Relaxed structures from a DFT study of interstitial F in La2O3 (P-3m1)

They can include metastable forms and reference structures, such as a clean host or a free molecule. Learned potentials proposed many of the starting structures, and made any amorphous part.

A periodic cell (1 F, 24 La and 36 O atoms, charge +2, net moment 1 μB), relaxed in DD-RSH-CAM:
61
Lattice="7.8705 0 -6.1266 -3.9353 6.8161 -6.1266 3.9353 6.8161 6.1266" pbc="T T T"
O 1.929 5.527 -8.378
O 5.836 5.636 -8.344
O 3.818 9.068 -8.304
La 3.898 4.453 -7.726
La 1.982 7.697 -7.722
La 5.799 7.9 -7.645
O 3.819 6.787 -6.249
O 7.813 6.766 -6.171
O 0.007 6.868 -6.208
O 5.811 3.353 -6.099
O 5.802 10.212 -6.138
O 2.357 10.468 -5.913
La 3.886 2.284 -4.765
La 1.909 5.721 -4.679
La 7.86 9.014 -4.662
La 5.811 12.4 -4.671
La 7.738 2.207 -4.613
La -2.045 5.639 -4.641
La 5.9 5.586 -4.635
La -0.169 9.017 -4.558
La 4.015 9.01 -4.537
O 7.827 11.308 -4.054
O 5.806 1.047 -3.966
O 3.852 4.546 -3.983
O 7.902 4.495 -4.037
O -0.049 4.557 -4.044
O 5.913 7.847 -3.978
O -2.089 7.905 -3.963
O 1.921 8.031 -4.029
O 3.853 11.32 -3.946
F 3.917 2.276 -2.255
O 9.861 5.669 -2.252
O 1.852 5.755 -2.274
O -0.059 2.309 -2.211
O 5.901 5.562 -2.201
O 3.943 9.024 -2.177
O 7.861 9.023 -2.243
O -0.116 9.056 -2.174
O 1.928 12.526 -2.149
La 7.963 4.542 -1.651
La -0.055 4.575 -1.573
La 3.77 4.717 -1.615
La 9.84 7.933 -1.596
La 1.897 8 -1.566
La -0.006 11.331 -1.562
La 1.843 1.15 -1.464
La 5.912 7.86 -1.547
La 3.87 11.298 -1.545
O 5.322 3.077 -0.386
O 2.024 3.391 -0.146
O 3.918 6.707 -0.098
O 1.931 10.19 -0.107
O 7.802 6.833 -0.024
O 5.929 10.127 -0.022
La 1.992 5.657 1.444
La 3.927 9.121 1.486
La 5.889 5.809 1.611
O 3.975 4.5 2.116
O 1.981 7.922 2.083
O 5.886 8.024 2.238
O 3.922 6.885 6.036

A periodic cell (24 La and 36 O atoms), relaxed in HSE06:
60
Lattice="7.8705 0 -6.1266 -3.9353 6.8161 -6.1266 3.9353 6.8161 6.1266" pbc="T T T"
O 1.982 5.682 -8.289
O 5.916 5.684 -8.291
O 3.949 9.093 -8.298
La 3.947 4.549 -7.638
La 1.986 7.951 -7.639
La 5.911 7.956 -7.638
O 1.986 3.406 -6.118
O 5.913 3.409 -6.116
O -3.919 6.829 -6.119
O 0.013 6.82 -6.115
O 3.941 6.822 -6.131
O 2.004 10.239 -6.113
O 5.901 10.236 -6.119
La 3.951 2.281 -4.604
La 7.881 2.276 -4.606
La -1.956 5.686 -4.607
La 1.982 5.686 -4.605
La 5.923 5.685 -4.606
La 0.012 9.092 -4.601
La 3.948 9.097 -4.606
La 7.889 9.091 -4.606
La 5.913 12.499 -4.603
O 5.916 1.138 -3.951
O 7.888 4.55 -3.956
O 0.013 4.552 -3.954
O 3.952 4.553 -3.953
O -1.954 7.955 -3.95
O 1.98 7.96 -3.951
O 5.921 7.957 -3.955
O 7.884 11.363 -3.952
O 3.948 11.363 -3.944
O 0.015 2.28 -2.163
O 3.955 2.28 -2.16
O 1.982 5.686 -2.168
O 5.92 5.687 -2.172
O 9.853 5.692 -2.168
O 0.009 9.093 -2.161
O 3.952 9.091 -2.164
O 7.885 9.092 -2.169
O 1.981 12.507 -2.163
La 1.986 1.147 -1.508
La 7.887 4.547 -1.511
La 0.018 4.553 -1.514
La 3.949 4.553 -1.512
La 1.982 7.961 -1.512
La 5.918 7.955 -1.512
La 9.854 7.96 -1.511
La 0.015 11.367 -1.515
La 3.946 11.364 -1.513
O 1.982 3.419 0.004
O 0.023 6.817 0.003
O 3.955 6.817 0.001
O 7.877 6.814 0.007
O 1.98 10.23 -0.006
La 1.985 5.687 1.52
La 5.921 5.683 1.522
La 3.953 9.097 1.525
O 3.952 4.548 2.174
O 1.985 7.958 2.175
O 5.917 7.96 2.182

A periodic cell (24 La and 36 O atoms), relaxed in DD-RSH-CAM:
60
Lattice="7.8705 0 -6.1266 -3.9353 6.8161 -6.1266 3.9353 6.8161 6.1266" pbc="T T T"
O 1.979 5.678 -8.29
O 5.912 5.682 -8.292
O 3.946 9.091 -8.301
La 3.943 4.547 -7.643
La 1.985 7.947 -7.645
La 5.906 7.954 -7.643
O 1.986 3.401 -6.117
O 5.911 3.404 -6.115
O 0.009 6.821 -6.114
O 3.933 6.822 -6.134
O 2.01 10.242 -6.111
O 5.893 10.237 -6.119
La 3.948 2.279 -4.598
La 7.877 2.274 -4.601
La -1.959 5.686 -4.602
La 1.981 5.687 -4.6
La 5.923 5.682 -4.599
La 0.007 9.09 -4.594
La 3.945 9.096 -4.602
La 7.887 9.09 -4.601
La 5.909 12.496 -4.596
O 7.887 4.548 -3.954
O 0.01 4.552 -3.953
O 3.95 4.553 -3.952
O 5.92 7.955 -3.955
O 7.881 11.361 -3.951
O 5.914 1.135 -3.949
O -1.956 7.954 -3.946
O 1.977 7.959 -3.948
O 3.945 11.361 -3.94
O 0.013 2.28 -2.166
O 3.954 2.28 -2.162
O 1.98 5.685 -2.172
O 5.918 5.686 -2.175
O 9.852 5.692 -2.169
O 0.005 9.09 -2.159
O 3.951 9.088 -2.165
O 7.883 9.09 -2.173
O 1.978 12.506 -2.164
La 1.985 1.146 -1.512
La 7.885 4.544 -1.515
La 0.017 4.553 -1.519
La 3.947 4.553 -1.518
La 1.98 7.959 -1.517
La 5.917 7.952 -1.518
La 9.852 7.959 -1.516
La 0.013 11.366 -1.521
La 3.941 11.362 -1.518
O 0.019 0.017 0.009
O 1.983 3.419 0.003
O 0.023 6.81 0.004
O 3.954 6.81 0
O 7.872 6.814 0.008
O 1.977 10.229 -0.009
La 1.983 5.685 1.525
La 5.919 5.682 1.528
La 3.952 9.097 1.531
O 3.951 4.545 2.177
O 1.983 7.958 2.176
O 5.913 7.96 2.186
